Magnetic moments of Co2TeS2O8 (C2/c)

The starting structure is that of Mn2Te3O8 (C2/c), with Mn replaced by Co, and the Te on one of its sites replaced by S.

Method
VASP relaxed the atoms and the lattice in PBE+U, with PBE PAW potentials (O, S, Co, Te), a 520 eV cutoff, Gaussian smearing of 0.05 eV, U = 3.32 eV on Co d and 5×5×2 k-points along the computed cell's own vectors. r2SCAN was run once at that geometry, with no U, from the same starting spins. The spins are collinear and spin–orbit coupling is left out, so no moment has an orbital part. An atom's moment is the part within a sphere round it, so the atoms' moments needn't add up to the cell's. In a test, such moments on V to Ni lay typically 0.2 to 0.4 μB from measured ordered moments. In a test, a search of spin orders like the one below ended with antiparallel spins for three in four known antiferromagnets, and with parallel ones for seven in eight ferromagnets.

Computing times, on virtual CPUs of a shared Intel Xeon server
Method | k-points | Work | Runs | Total CPU time
PBE+U (VASP) | 5×5×2 | 1 cell of 26 atoms, relaxed | 9 | 11 h
r2SCAN (VASP) | 5×5×2 | 1 cell of 26 atoms, fixed geometry | 1 | 2.2 h
A total includes any relaxation, mostly from another method's geometry, and further runs for band edges, spin states, other properties or references, whose cells and meshes can differ.

The PBE+U formation energy is against the pure elements, each relaxed by the same method but with no U on Co. It includes the fitted corrections of Wang et al. (2021) that the Materials Project uses: −0.687 eV for each O and −1.638 eV for each Co. In a test on known compounds, such values lay typically 0.05 eV per atom from measured enthalpies, and over 0.18 in one case of ten. It doesn't show whether the crystal is stable against other compounds.

Structure
The crystal is monoclinic (C2/c). Its 26-atom cell in JSON:
{"lattice_angstrom": [[6.6378, -2.5746, -0.1302], [6.6378, 2.5746, -0.1302], [-1.9379, 0.0, 11.7208]], "species": ["O", "O", "O", "O", "O", "O", "O", "O", "O", "O", "O", "O", "O", "O", "O", "O", "S", "S", "S", "S", "Co", "Co", "Co", "Co", "Te", "Te"], "fractional": [[0.9058, 0.5003, 0.6827], [0.4997, 0.0942, 0.8173], [0.0942, 0.4997, 0.3173], [0.5003, 0.9058, 0.1827], [0.2633, 0.2378, 0.5424], [0.7622, 0.7367, 0.9576], [0.7367, 0.7622, 0.4576], [0.2378, 0.2633, 0.0424], [0.0112, 0.7497, 0.8593], [0.2503, 0.9888, 0.6407], [0.1731, 0.9874, 0.3504], [0.0126, 0.8269, 0.1496], [0.8269, 0.0126, 0.6496], [0.9874, 0.1731, 0.8504], [0.7497, 0.0112, 0.3593], [0.9888, 0.2503, 0.1407], [0.0379, 0.2751, 0.5793], [0.7249, 0.9621, 0.9207], [0.9621, 0.7249, 0.4207], [0.2751, 0.0379, 0.0793], [0.0799, 0.3764, 0.8557], [0.6236, 0.9201, 0.6443], [0.9201, 0.6236, 0.1443], [0.3764, 0.0799, 0.3557], [0.1359, 0.8641, 0.75], [0.8641, 0.1359, 0.25]]}

Spin moments in μB, in the same order of atoms:
PBE+U: 0.00 0.00 0.00 0.00 0.00 0.00 0.00 0.00 0.01 −0.01 0.04 −0.04 −0.04 0.04 0.01 −0.01 0.00 0.00 0.00 0.00 2.73 −2.73 −2.73 2.73 0.00 0.00
r2SCAN: 0.00 0.00 0.00 0.00 0.00 0.00 0.00 0.00 0.02 −0.02 0.05 −0.05 −0.05 0.05 0.02 −0.02 0.00 0.00 0.00 0.00 2.69 −2.69 −2.69 2.69 0.00 0.00

Results
Net spin moment of the 26-atom cell: PBE+U gives 0.00 μB, r2SCAN gives 0.00 μB
Formation energy: PBE+U gives −1.487 eV/atom
Volume: PBE+U gives 15.36 Å³ per atom

In PBE+U the state given has antiparallel spins that cancel, and a gap at the computed k-points. Its spins started with sizes of 4 μB on Co. The crystal was first relaxed from a start with parallel spins, and two other patterns of signs were then tried at that geometry. The lower lay 8 meV per atom of Co below the first state, so it was relaxed in its turn and is the one given. The first had parallel spins, with a net moment of 12.00 μB for this cell. So small a difference leaves the true order open. The relaxation kept the symmetry of the atoms and their starting spins. Any distortions of under 0.02 Å were then averaged out.